Computed properties of Ba2CeMoO6 (P4/mmm)

The starting structure is that of BaCeO3 (Pm-3m), with half of the Ce replaced by Mo in one ordered arrangement.

Method
PBEsol: plane-wave DFT (VASP), gave the structure
LAK: meta-GGA DFT (VASP), at the PBEsol geometry

Computing times, on virtual CPUs of a shared server
Method | k-points | One run
PBEsol (VASP) | 8×8×4 | 4.3 min on 8 CPUs
LAK (VASP) | 8×8×4 | 7.8 min on 6 CPUs
One run is the wall time to compute the 10-atom cell from scratch, at fixed geometry with those k-points, plus any analysis of its bands, orbitals and charges, which differs between methods.

A machine-learned potential finds that this structure, once disturbed, distorts and gains at least 25 meV per atom. The density of states is a broadened average over interpolated bands, and can be 20% or more from the value at the Fermi level itself. PBEsol often misses the gap of magnetic compounds like this one. The spins were started parallel, and another order may lie lower.

Structure
The crystal is tetragonal (P4/mmm). Its primitive cell in JSON:
{"lattice_angstrom": [[4.2213, 0.0, 0.0], [0.0, 4.2213, 0.0], [0.0, 0.0, 8.5663]], "species": ["O", "O", "O", "O", "O", "O", "Mo", "Ba", "Ba", "Ce"], "fractional": [[0.5, 0.0, 0.0], [0.0, 0.5, 0.0], [0.0, 0.0, 0.2293], [0.5, 0.0, 0.5], [0.0, 0.5, 0.5], [0.0, 0.0, 0.7707], [0.0, 0.0, 0.0], [0.5, 0.5, 0.2291], [0.5, 0.5, 0.7709], [0.0, 0.0, 0.5]]}

Properties
Property | Method and value
Formation energy (eV/atom) | PBEsol gives −2.777
Spin moment per atom (μB) | PBEsol gives 0.13, LAK gives 0.20
Volume per atom (Å³) | PBEsol gives 15.26
Density of states at E_F (states/eV per atom) | PBEsol gives 0.32, LAK gives 0.20

It has no band gap in PBEsol, and the states at the Fermi level are mainly Mo d.